Relaxed structures: Ge3Si

One point defect at a time was put into Ge3Si: Si-on-Ge antisite (site 3 of 9); Li interstitial. The perfect cell has 36 atoms. Its lattice was held, and the atoms relaxed.

Ge3Si (P3m1), relaxed in LDA (VASP):
{"group": "P3m1", "cell": {"a": 3.937, "c": 19.492}, "sites": [["Ge", "1b", "1/3", "2/3", 0.1907], ["Ge", "1b", "1/3", "2/3", 0.3168], ["Ge", "1b", "1/3", "2/3", 0.5187], ["Ge", "1b", "1/3", "2/3", 0.645], ["Ge", "1b", "1/3", "2/3", 0.8523], ["Ge", "1b", "1/3", "2/3", 0.9782], ["Ge", "1c", "2/3", "1/3", 0.0215], ["Ge", "1c", "2/3", "1/3", 0.1473], ["Ge", "1c", "2/3", "1/3", 0.8086], ["Si", "1c", "2/3", "1/3", 0.3574], ["Si", "1c", "2/3", "1/3", 0.4781], ["Si", "1c", "2/3", "1/3", 0.6853]]}

Ge3Si (P3m1), relaxed in rSCAN (VASP):
{"group": "P3m1", "cell": {"a": 3.958, "c": 19.617}, "sites": [["Ge", "1b", "1/3", "2/3", 0.1906], ["Ge", "1b", "1/3", "2/3", 0.3166], ["Ge", "1b", "1/3", "2/3", 0.5188], ["Ge", "1b", "1/3", "2/3", 0.6451], ["Ge", "1b", "1/3", "2/3", 0.8523], ["Ge", "1b", "1/3", "2/3", 0.9782], ["Ge", "1c", "2/3", "1/3", 0.0215], ["Ge", "1c", "2/3", "1/3", 0.1473], ["Ge", "1c", "2/3", "1/3", 0.8087], ["Si", "1c", "2/3", "1/3", 0.3574], ["Si", "1c", "2/3", "1/3", 0.478], ["Si", "1c", "2/3", "1/3", 0.6855]]}

A neutral Si-on-Ge antisite (site 3 of 9) in Ge3Si (P3m1), 36-atom cell, relaxed in r2SCAN (VASP):
{"group": "P31m", "cell": {"a": 6.842, "c": 19.582}, "sites": [["Ge", "1a", 0, 0, 0.1906], ["Ge", "1a", 0, 0, 0.3167], ["Ge", "1a", 0, 0, 0.5187], ["Ge", "1a", 0, 0, 0.6448], ["Ge", "1a", 0, 0, 0.9759], ["Ge", "2b", "1/3", "2/3", 0.19], ["Ge", "2b", "1/3", "2/3", 0.3162], ["Ge", "2b", "1/3", "2/3", 0.5194], ["Ge", "2b", "1/3", "2/3", 0.6459], ["Ge", "2b", "1/3", "2/3", 0.8524], ["Ge", "2b", "1/3", "2/3", 0.9782], ["Ge", "3c", 0, 0.6673, 0.1468], ["Ge", "3c", 0, 0.6678, 0.021], ["Ge", "3c", 0, 0.6721, 0.8095], ["Si", "1a", 0, 0, 0.8522], ["Si", "3c", 0, 0.6663, 0.4782], ["Si", "3c", 0, 0.6663, 0.3572], ["Si", "3c", 0, 0.6677, 0.6861]]}

A neutral Si-on-Ge antisite (site 3 of 9) in Ge3Si (P3m1), 36-atom cell, relaxed in PBEsol (GPAW):
{"group": "P31m", "cell": {"a": 6.857, "c": 19.592}, "sites": [["Ge", "1a", 0, 0, 0.1908], ["Ge", "1a", 0, 0, 0.317], ["Ge", "1a", 0, 0, 0.5185], ["Ge", "1a", 0, 0, 0.6447], ["Ge", "1a", 0, 0, 0.976], ["Ge", "2b", "1/3", "2/3", 0.1901], ["Ge", "2b", "1/3", "2/3", 0.3164], ["Ge", "2b", "1/3", "2/3", 0.5193], ["Ge", "2b", "1/3", "2/3", 0.6458], ["Ge", "2b", "1/3", "2/3", 0.8523], ["Ge", "2b", "1/3", "2/3", 0.9782], ["Ge", "3c", 0, 0.6674, 0.1469], ["Ge", "3c", 0, 0.6678, 0.021], ["Ge", "3c", 0, 0.6719, 0.8095], ["Si", "1a", 0, 0, 0.8521], ["Si", "3c", 0, 0.6662, 0.3574], ["Si", "3c", 0, 0.6662, 0.4783], ["Si", "3c", 0, 0.6676, 0.6859]]}

A neutral Si-on-Ge antisite (site 3 of 9) in Ge3Si (P3m1), 36-atom cell, relaxed in LDA (VASP):
{"group": "P31m", "cell": {"a": 6.819, "c": 19.492}, "sites": [["Ge", "1a", 0, 0, 0.1909], ["Ge", "1a", 0, 0, 0.317], ["Ge", "1a", 0, 0, 0.5185], ["Ge", "1a", 0, 0, 0.6447], ["Ge", "1a", 0, 0, 0.9759], ["Ge", "2b", "1/3", "2/3", 0.1901], ["Ge", "2b", "1/3", "2/3", 0.3164], ["Ge", "2b", "1/3", "2/3", 0.5193], ["Ge", "2b", "1/3", "2/3", 0.6458], ["Ge", "2b", "1/3", "2/3", 0.8523], ["Ge", "2b", "1/3", "2/3", 0.9782], ["Ge", "3c", 0, 0.6674, 0.1469], ["Ge", "3c", 0, 0.6678, 0.021], ["Ge", "3c", 0, 0.672, 0.8094], ["Si", "1a", 0, 0, 0.8521], ["Si", "3c", 0, 0.6662, 0.3574], ["Si", "3c", 0, 0.6662, 0.4783], ["Si", "3c", 0, 0.6676, 0.6859]]}

A neutral Li interstitial in Ge3Si (P3m1), 36-atom cell, relaxed in r2SCAN (VASP):
{"group": "P31m", "cell": {"a": 6.842, "c": 19.582}, "sites": [["Ge", "3c", 0, 0.3329, 0.8095], ["Ge", "3c", 0, 0.3332, 0.1474], ["Ge", "3c", 0, 0.3333, 0.0214], ["Ge", "3c", 0, 0.6584, 0.5177], ["Ge", "3c", 0, 0.6595, 0.6462], ["Ge", "3c", 0, 0.666, 0.3167], ["Ge", "3c", 0, 0.6664, 0.1906], ["Ge", "3c", 0, 0.6665, 0.8526], ["Ge", "3c", 0, 0.6666, 0.9783], ["Li", "1a", 0, 0, 0.5804], ["Si", "3c", 0, 0.328, 0.4768], ["Si", "3c", 0, 0.3295, 0.6866], ["Si", "3c", 0, 0.3319, 0.3566]]}

A neutral Li interstitial in Ge3Si (P3m1), 36-atom cell, relaxed in PBEsol (GPAW):
{"group": "P31m", "cell": {"a": 6.857, "c": 19.592}, "sites": [["Ge", "3c", 0, 0.3327, 0.8095], ["Ge", "3c", 0, 0.3331, 0.1476], ["Ge", "3c", 0, 0.3332, 0.0215], ["Ge", "3c", 0, 0.6571, 0.5175], ["Ge", "3c", 0, 0.6579, 0.646], ["Ge", "3c", 0, 0.666, 0.3169], ["Ge", "3c", 0, 0.6664, 0.1907], ["Ge", "3c", 0, 0.6664, 0.8525], ["Ge", "3c", 0, 0.6665, 0.9783], ["Li", "1a", 0, 0, 0.5808], ["Si", "3c", 0, 0.3267, 0.4768], ["Si", "3c", 0, 0.3277, 0.6864], ["Si", "3c", 0, 0.332, 0.3566]]}

A neutral Li interstitial in Ge3Si (P3m1), 36-atom cell, relaxed in LDA (VASP):
{"group": "P31m", "cell": {"a": 6.819, "c": 19.492}, "sites": [["Ge", "3c", 0, 0.3329, 0.8094], ["Ge", "3c", 0, 0.3333, 0.0215], ["Ge", "3c", 0, 0.3333, 0.1476], ["Ge", "3c", 0, 0.6581, 0.5176], ["Ge", "3c", 0, 0.6591, 0.646], ["Ge", "3c", 0, 0.666, 0.3169], ["Ge", "3c", 0, 0.6665, 0.8525], ["Ge", "3c", 0, 0.6666, 0.1908], ["Ge", "3c", 0, 0.6666, 0.9783], ["Li", "1a", 0, 0, 0.5802], ["Si", "3c", 0, 0.3276, 0.4769], ["Si", "3c", 0, 0.3288, 0.6864], ["Si", "3c", 0, 0.332, 0.3567]]}

A neutral Li interstitial in Ge3Si (P3m1), 36-atom cell, relaxed in rSCAN (VASP):
{"group": "P31m", "cell": {"a": 6.855, "c": 19.617}, "sites": [["Ge", "3c", 0, 0.3329, 0.8094], ["Ge", "3c", 0, 0.3332, 0.1475], ["Ge", "3c", 0, 0.3333, 0.0214], ["Ge", "3c", 0, 0.6583, 0.5175], ["Ge", "3c", 0, 0.6594, 0.6461], ["Ge", "3c", 0, 0.666, 0.3168], ["Ge", "3c", 0, 0.6665, 0.1907], ["Ge", "3c", 0, 0.6665, 0.8526], ["Ge", "3c", 0, 0.6666, 0.9783], ["Li", "1a", 0, 0, 0.5804], ["Si", "3c", 0, 0.3279, 0.4767], ["Si", "3c", 0, 0.3294, 0.6866], ["Si", "3c", 0, 0.3319, 0.3568]]}
